Relaxed structures: AuSn

In AuSn, every Sn atom was replaced by Mg or Hg. Each began in the structure of AuSn, and the atoms and the lattice relaxed within its symmetry.

AuMg (P63/mmc), relaxed in PBEsol (VASP):
{"group": "P6_3/mmc", "cell": {"a": 4.19, "c": 5.384}, "sites": [["Au", "2a", 0, 0, 0], ["Mg", "2c", "1/3", "2/3", 0.25]]}

AuMg (P63/mmc), relaxed in LDA (Quantum ESPRESSO):
{"group": "P6_3/mmc", "cell": {"a": 4.135, "c": 5.339}, "sites": [["Au", "2a", 0, 0, 0], ["Mg", "2c", "1/3", "2/3", 0.25]]}

AuMg (P63/mmc), relaxed in r2SCAN (VASP):
{"group": "P6_3/mmc", "cell": {"a": 4.19, "c": 5.418}, "sites": [["Au", "2a", 0, 0, 0], ["Mg", "2c", "1/3", "2/3", 0.25]]}

AuHg (P63/mmc), relaxed in PBEsol (VASP):
{"group": "P6_3/mmc", "cell": {"a": 4.355, "c": 5.423}, "sites": [["Au", "2a", 0, 0, 0], ["Hg", "2c", "1/3", "2/3", 0.25]]}

AuHg (P63/mmc), relaxed in LDA (Quantum ESPRESSO):
{"group": "P6_3/mmc", "cell": {"a": 4.276, "c": 5.392}, "sites": [["Au", "2a", 0, 0, 0], ["Hg", "2c", "1/3", "2/3", 0.25]]}

AuHg (P63/mmc), held on the lattice of AuSn, relaxed in PBEsol (VASP):
{"group": "P6_3/mmc", "cell": {"a": 4.336, "c": 5.539}, "sites": [["Au", "2a", 0, 0, 0], ["Hg", "2c", "1/3", "2/3", 0.25]]}

AuHg (P63/mmc), held on the lattice of AuSn, relaxed in LDA (Quantum ESPRESSO):
{"group": "P6_3/mmc", "cell": {"a": 4.291, "c": 5.496}, "sites": [["Au", "2a", 0, 0, 0], ["Hg", "2c", "1/3", "2/3", 0.25]]}

AuHg (P63/mmc), held on the lattice of AuSn, relaxed in r2SCAN (VASP):
{"group": "P6_3/mmc", "cell": {"a": 4.348, "c": 5.596}, "sites": [["Au", "2a", 0, 0, 0], ["Hg", "2c", "1/3", "2/3", 0.25]]}
